Relaxed structures: WRe2O9

In WRe2O9, every W atom was replaced by Cr or Mo. Each began in the structure of WRe2O9, and the atoms and the lattice relaxed within its symmetry.

WRe2O9 (P4/mmm), relaxed in PBEsol (VASP):
{"group": "P4/mmm", "cell": {"a": 3.78, "c": 11.342}, "sites": [["O", "1b", 0, 0, 0.5], ["O", "2f", 0, 0.5, 0], ["O", "2g", 0, 0, 0.1685], ["O", "4i", 0, 0.5, 0.3344], ["Re", "2g", 0, 0, 0.3339], ["W", "1a", 0, 0, 0]]}

CrRe2O9 (P4/mmm), relaxed in PBE (CP2K):
{"group": "P4/mmm", "cell": {"a": 3.722, "c": 11.186}, "sites": [["Cr", "1a", 0, 0, 0], ["O", "1b", 0, 0, 0.5], ["O", "2f", 0, 0.5, 0], ["O", "2g", 0, 0, 0.1696], ["O", "4i", 0, 0.5, 0.3343], ["Re", "2g", 0, 0, 0.3294]]}

MoRe2O9 (P4/mmm), relaxed in PBEsol (VASP):
{"group": "P4/mmm", "cell": {"a": 3.772, "c": 11.33}, "sites": [["Mo", "1a", 0, 0, 0], ["O", "1b", 0, 0, 0.5], ["O", "2f", 0, 0.5, 0], ["O", "2g", 0, 0, 0.1692], ["O", "4i", 0, 0.5, 0.3345], ["Re", "2g", 0, 0, 0.3331]]}

CrRe2O9 (P4/mmm), held on the lattice of WRe2O9, relaxed in PBEsol (VASP) (doubtful):
{"group": "P4/mmm", "cell": {"a": 3.78, "c": 11.342}, "sites": [["Cr", "1a", 0, 0, 0], ["O", "1b", 0, 0, 0.5], ["O", "2f", 0, 0.5, 0], ["O", "2g", 0, 0, 0.1685], ["O", "4i", 0, 0.5, 0.3335], ["Re", "2g", 0, 0, 0.329]]}

CrRe2O9 (P4/mmm), held on the lattice of WRe2O9, relaxed in PBE (CP2K) (doubtful):
{"group": "P4/mmm", "cell": {"a": 3.776, "c": 11.33}, "sites": [["Cr", "1a", 0, 0, 0], ["O", "1b", 0, 0, 0.5], ["O", "2f", 0, 0.5, 0], ["O", "2g", 0, 0, 0.1714], ["O", "4i", 0, 0.5, 0.3348], ["Re", "2g", 0, 0, 0.3299]]}
